Relaxed structures: FeAl6

In FeAl6, one Al atom in 24 (site 2 of 3) was replaced by Na, Zr or Ta. All runs used one cell of 28 atoms, in which the atoms and the lattice relaxed.

Na substituting for Al (site 2 of 3) in FeAl6 (Cmcm), 1 in 24, relaxed in r2SCAN (doubtful: the result may have an error that comes from the set-up or the analysis):
28
Lattice="0 6.4601 -0.0751 -7.4264 0 0 3.7132 -3.3324 8.7536" pbc="T T T"
Al -5.031 3.105 0
Al -2.395 3.105 0
Na -3.713 5.443 0.625
Al 0 2.306 0.891
Al -6.06 4.554 2.103
Al -1.366 4.554 2.103
Fe 0 0.218 2.177
Al -5.068 1.29 2.23
Al -2.358 1.29 2.23
Fe -3.713 3.329 2.223
Al -3.713 -1.005 3.462
Al 0 2.215 3.496
Al -5.014 3.165 4.337
Al -2.412 3.165 4.337
Al -1.302 -0.048 4.364
Al 1.302 -0.048 4.364
Al 0 4.164 5.104
Al -3.713 0.856 5.27
Al -2.37 -1.396 6.515
Al 2.37 -1.396 6.515
Al -1.377 1.806 6.542
Al 1.377 1.806 6.542
Fe -3.713 2.925 6.478
Fe 0 -0.302 6.552
Al 0 -2.386 7.767
Al -3.713 0.957 7.948
Al -2.421 -3.17 8.697
Al 2.421 -3.17 8.697

Na substituting for Al (site 2 of 3) in FeAl6 (Cmcm), 1 in 24, relaxed in PBEsol (doubtful: the result may have an error that comes from the set-up or the analysis):
28
Lattice="0 6.4757 -0.0731 -7.4287 0 0 3.7143 -3.3377 8.7604" pbc="T T T"
Al -5.033 3.126 0.001
Al -2.395 3.126 0.001
Na -3.714 5.459 0.628
Al 0 2.311 0.889
Al -6.063 4.576 2.101
Al -1.365 4.576 2.101
Fe 0 0.225 2.183
Al -5.066 1.297 2.226
Al -2.363 1.297 2.226
Fe -3.714 3.341 2.226
Al -3.714 -1.001 3.455
Al 0 2.224 3.501
Al -5.016 3.178 4.341
Al -2.413 3.178 4.341
Al -1.302 -0.05 4.369
Al 1.302 -0.05 4.369
Al 0 4.169 5.121
Al -3.714 0.86 5.266
Al -2.373 -1.405 6.527
Al 2.373 -1.405 6.527
Al -1.373 1.808 6.548
Al 1.373 1.808 6.548
Fe -3.714 2.929 6.486
Fe 0 -0.306 6.56
Al 0 -2.388 7.79
Al -3.714 0.951 7.941
Al -2.423 -3.189 8.711
Al 2.423 -3.189 8.711

Na substituting for Al (site 2 of 3) in FeAl6 (Cmcm), 1 in 24, relaxed in r2SCAN+rVV10 (doubtful: the result may have an error that comes from the set-up or the analysis):
28
Lattice="0 6.4508 -0.073 -7.4191 0 0 3.7095 -3.325 8.7367" pbc="T T T"
Al -5.026 3.105 0.001
Al -2.393 3.105 0.001
Na -3.71 5.435 0.626
Al 0 2.301 0.886
Al -6.054 4.547 2.101
Al -1.365 4.547 2.101
Fe 0 0.217 2.173
Al -5.063 1.288 2.224
Al -2.356 1.288 2.224
Fe -3.71 3.325 2.218
Al -3.71 -1.003 3.456
Al 0 2.213 3.49
Al -5.01 3.162 4.33
Al -2.409 3.162 4.33
Al -1.301 -0.047 4.357
Al 1.301 -0.047 4.357
Al 0 4.158 5.098
Al -3.71 0.858 5.257
Al -2.367 -1.392 6.505
Al 2.367 -1.392 6.505
Fe 0 -0.298 6.541
Al -1.374 1.807 6.53
Al 1.374 1.807 6.53
Fe -3.71 2.924 6.468
Al 0 -2.379 7.758
Al -3.71 0.956 7.932
Al -2.418 -3.169 8.682
Al 2.418 -3.169 8.682

Na substituting for Al (site 2 of 3) in FeAl6 (Cmcm), 1 in 24, relaxed in HSE06 (doubtful: the result may have an error that comes from the set-up or the analysis):
28
Lattice="0 6.4573 -0.0858 -7.4226 0 0 3.7113 -3.3453 8.7732" pbc="T T T"
Al -5.031 3.115 -0.003
Al -2.392 3.115 -0.003
Na -3.711 5.438 0.615
Al 0 2.299 0.888
Al -6.057 4.578 2.082
Al -1.365 4.578 2.082
Fe 0 0.235 2.189
Al -5.065 1.3 2.226
Al -2.358 1.3 2.226
Fe -3.711 3.334 2.228
Al -3.711 -0.996 3.444
Al 0 2.215 3.49
Al -5.008 3.165 4.337
Al -2.415 3.165 4.337
Al -1.296 -0.062 4.375
Al 1.296 -0.062 4.375
Al 0 4.141 5.129
Al -3.711 0.84 5.281
Al -2.367 -1.425 6.538
Al 2.367 -1.425 6.538
Fe -3.711 2.897 6.48
Fe 0 -0.335 6.573
Al -1.376 1.775 6.555
Al 1.376 1.775 6.555
Al 0 -2.404 7.796
Al -3.711 0.937 7.939
Al -2.423 -3.193 8.718
Al 2.423 -3.193 8.718

Zr substituting for Al (site 2 of 3) in FeAl6 (Cmcm), 1 in 24, relaxed in r2SCAN (doubtful: the result may have an error that comes from the set-up or the analysis):
28
Lattice="0 6.4917 -0.0758 -7.4696 0 0 3.7348 -3.3496 8.6765" pbc="T T T"
Al -5.088 3.073 -0.003
Al -2.382 3.073 -0.003
Zr -3.735 5.413 0.569
Al 0 2.307 0.894
Al -6.104 4.597 2.113
Al -1.365 4.597 2.113
Fe 0 0.239 2.185
Al -5.069 1.238 2.159
Al -2.401 1.238 2.159
Fe -3.735 3.379 2.194
Al -3.735 -1.026 3.499
Al 0 2.238 3.489
Al -1.315 0.022 4.345
Al 1.315 0.022 4.345
Al -5.046 3.155 4.304
Al -2.424 3.155 4.304
Al 0 4.27 4.96
Al -3.735 0.895 5.214
Al -2.391 -1.392 6.425
Al 2.391 -1.392 6.425
Fe -3.735 2.944 6.446
Fe 0 -0.285 6.509
Al -1.39 1.829 6.533
Al 1.39 1.829 6.533
Al 0 -2.374 7.652
Al -3.735 0.918 7.854
Al -2.446 -3.231 8.635
Al 2.446 -3.231 8.635

Zr substituting for Al (site 2 of 3) in FeAl6 (Cmcm), 1 in 24, relaxed in PBEsol (doubtful: the result may have an error that comes from the set-up or the analysis):
28
Lattice="0 6.4964 -0.0744 -7.4742 0 0 3.7371 -3.35 8.6885" pbc="T T T"
Al -5.09 3.096 0
Al -2.385 3.096 0
Zr -3.737 5.423 0.577
Al 0 2.309 0.888
Al -6.106 4.616 2.107
Al -1.368 4.616 2.107
Fe 0 0.247 2.191
Al -5.068 1.241 2.151
Al -2.406 1.241 2.151
Fe -3.737 3.381 2.199
Al -3.737 -1.016 3.484
Al 0 2.25 3.488
Al -5.049 3.168 4.31
Al -2.425 3.168 4.31
Al -1.313 0.015 4.352
Al 1.313 0.015 4.352
Al 0 4.26 4.995
Al -3.737 0.896 5.206
Al -2.395 -1.402 6.446
Al 2.395 -1.402 6.446
Fe 0 -0.288 6.522
Al -1.382 1.833 6.545
Al 1.382 1.833 6.545
Fe -3.737 2.939 6.458
Al 0 -2.369 7.691
Al -3.737 0.899 7.838
Al -2.448 -3.255 8.656
Al 2.448 -3.255 8.656

Zr substituting for Al (site 2 of 3) in FeAl6 (Cmcm), 1 in 24, relaxed in r2SCAN+rVV10 (doubtful: the result may have an error that comes from the set-up or the analysis):
28
Lattice="0 6.484 -0.0752 -7.4598 0 0 3.7299 -3.3449 8.6625" pbc="T T T"
Al -5.081 3.07 -0.003
Al -2.379 3.07 -0.003
Zr -3.73 5.406 0.569
Al 0 2.304 0.892
Al -6.096 4.589 2.11
Al -1.364 4.589 2.11
Fe 0 0.236 2.18
Al -5.061 1.236 2.155
Al -2.398 1.236 2.155
Fe -3.73 3.374 2.189
Al -3.73 -1.025 3.495
Al 0 2.234 3.484
Al -1.313 0.021 4.338
Al 1.313 0.021 4.338
Al -5.039 3.151 4.297
Al -2.42 3.151 4.297
Al 0 4.265 4.952
Al -3.73 0.894 5.208
Al -2.389 -1.389 6.414
Al 2.389 -1.389 6.414
Fe -3.73 2.943 6.436
Fe 0 -0.283 6.499
Al -1.388 1.829 6.522
Al 1.388 1.829 6.522
Al 0 -2.371 7.64
Al -3.73 0.923 7.848
Al -2.442 -3.225 8.621
Al 2.442 -3.225 8.621

Zr substituting for Al (site 2 of 3) in FeAl6 (Cmcm), 1 in 24, relaxed in HSE06 (doubtful: the result may have an error that comes from the set-up or the analysis):
28
Lattice="0 6.4861 -0.0771 -7.4773 0 0 3.7387 -3.3483 8.6884" pbc="T T T"
Al -5.088 3.086 -0.007
Al -2.389 3.086 -0.007
Zr -3.739 5.408 0.574
Al 0 2.302 0.89
Al -6.112 4.633 2.1
Al -1.365 4.633 2.1
Fe 0 0.271 2.204
Al -5.074 1.249 2.155
Al -2.404 1.249 2.155
Fe -3.739 3.398 2.199
Al -3.739 -1.01 3.485
Al 0 2.25 3.484
Al -5.045 3.161 4.308
Al -2.433 3.161 4.308
Al -1.309 0.017 4.353
Al 1.309 0.017 4.353
Al 0 4.255 4.982
Al -3.739 0.89 5.214
Al -2.395 -1.415 6.445
Al 2.395 -1.415 6.445
Fe 0 -0.311 6.515
Al -1.389 1.806 6.549
Al 1.389 1.806 6.549
Fe -3.739 2.909 6.46
Al 0 -2.373 7.675
Al -3.739 0.889 7.831
Al -2.455 -3.255 8.659
Al 2.455 -3.255 8.659

Ta substituting for Al (site 2 of 3) in FeAl6 (Cmcm), 1 in 24, relaxed in r2SCAN (doubtful: the result may have an error that comes from the set-up or the analysis):
28
Lattice="0 6.4296 -0.0566 -7.4895 0 0 3.7448 -3.2922 8.6141" pbc="T T T"
Al -6.189 0.004 0.005
Al -1.301 0.004 0.005
Al -5.112 3.13 0.002
Al -2.378 3.13 0.002
Ta -3.745 5.358 0.588
Al 0 2.258 0.849
Al -5.072 1.199 2.081
Al -2.417 1.199 2.081
Al -6.105 4.618 2.106
Al -1.385 4.618 2.106
Fe 0 0.267 2.19
Fe -3.745 3.362 2.169
Al -3.745 -0.982 3.413
Al 0 2.278 3.433
Al -1.312 0.028 4.321
Al 1.312 0.028 4.321
Al -5.059 3.166 4.278
Al -2.43 3.166 4.278
Al 0 4.197 5.038
Al -3.745 0.916 5.121
Al -2.393 -1.376 6.432
Al 2.393 -1.376 6.432
Fe -3.745 2.92 6.435
Fe 0 -0.262 6.488
Al -1.379 1.843 6.509
Al 1.379 1.843 6.509
Al 0 -2.301 7.731
Al -3.745 0.843 7.709

Ta substituting for Al (site 2 of 3) in FeAl6 (Cmcm), 1 in 24, relaxed in PBEsol (doubtful: the result may have an error that comes from the set-up or the analysis):
28
Lattice="0 6.4405 -0.0582 -7.4825 0 0 3.7412 -3.2998 8.6376" pbc="T T T"
Al -6.184 6.433 -0.052
Al -1.299 6.433 -0.052
Al -5.103 3.152 0.002
Al -2.38 3.152 0.002
Ta -3.741 5.382 0.602
Al 0 2.266 0.849
Al -5.067 1.21 2.08
Al -2.416 1.21 2.08
Al -6.099 4.625 2.108
Al -1.383 4.625 2.108
Fe 0 0.268 2.192
Fe -3.741 3.366 2.176
Al -3.741 -0.979 3.411
Al 0 2.281 3.439
Al -1.31 0.018 4.332
Al 1.31 0.018 4.332
Al -5.054 3.175 4.288
Al -2.428 3.175 4.288
Al -3.741 0.913 5.128
Al 0 4.189 5.069
Fe -3.741 2.917 6.449
Al -2.392 -1.389 6.455
Al 2.392 -1.389 6.455
Fe 0 -0.269 6.504
Al -1.368 1.847 6.525
Al 1.368 1.847 6.525
Al -3.741 0.836 7.716
Al 0 -2.303 7.766

Ta substituting for Al (site 2 of 3) in FeAl6 (Cmcm), 1 in 24, relaxed in r2SCAN+rVV10 (doubtful: the result may have an error that comes from the set-up or the analysis):
28
Lattice="0 6.4221 -0.0563 -7.48 0 0 3.74 -3.2881 8.5995" pbc="T T T"
Al -6.18 0.005 0.005
Al -1.3 0.005 0.005
Al -5.105 3.125 0.003
Al -2.375 3.125 0.003
Ta -3.74 5.35 0.586
Al 0 2.254 0.846
Al -5.066 1.197 2.079
Al -2.414 1.197 2.079
Al -6.097 4.61 2.102
Al -1.383 4.61 2.102
Fe 0 0.264 2.185
Fe -3.74 3.356 2.165
Al -3.74 -0.982 3.408
Al 0 2.274 3.428
Al -1.311 0.028 4.314
Al 1.311 0.028 4.314
Al -5.053 3.163 4.271
Al -2.427 3.163 4.271
Al 0 4.194 5.028
Al -3.74 0.916 5.113
Al -2.39 -1.373 6.421
Al 2.39 -1.373 6.421
Fe -3.74 2.918 6.424
Fe 0 -0.26 6.477
Al -1.377 1.843 6.497
Al 1.377 1.843 6.497
Al 0 -2.298 7.719
Al -3.74 0.846 7.699

Ta substituting for Al (site 2 of 3) in FeAl6 (Cmcm), 1 in 24, relaxed in HSE06 (doubtful: the result may have an error that comes from the set-up or the analysis):
28
Lattice="0 6.4227 -0.0646 -7.5043 0 0 3.7521 -3.2993 8.6236" pbc="T T T"
Al -6.205 -0.001 0.013
Al -1.3 -0.001 0.013
Al -5.123 3.125 -0.008
Al -2.381 3.125 -0.008
Ta -3.752 5.337 0.578
Al 0 2.25 0.858
Al -5.083 1.207 2.073
Al -2.421 1.207 2.073
Al -6.116 4.654 2.094
Al -1.388 4.654 2.094
Fe 0 0.287 2.209
Fe -3.752 3.379 2.164
Al -3.752 -0.973 3.406
Al 0 2.285 3.43
Al -1.31 0.026 4.326
Al 1.31 0.026 4.326
Al -5.063 3.161 4.274
Al -2.441 3.161 4.274
Al 0 4.185 5.038
Al -3.752 0.902 5.129
Al -2.401 -1.402 6.44
Al 2.401 -1.402 6.44
Fe -3.752 2.883 6.442
Fe 0 -0.288 6.492
Al -1.387 1.809 6.522
Al 1.388 1.809 6.522
Al 0 -2.315 7.733
Al -3.752 0.811 7.699
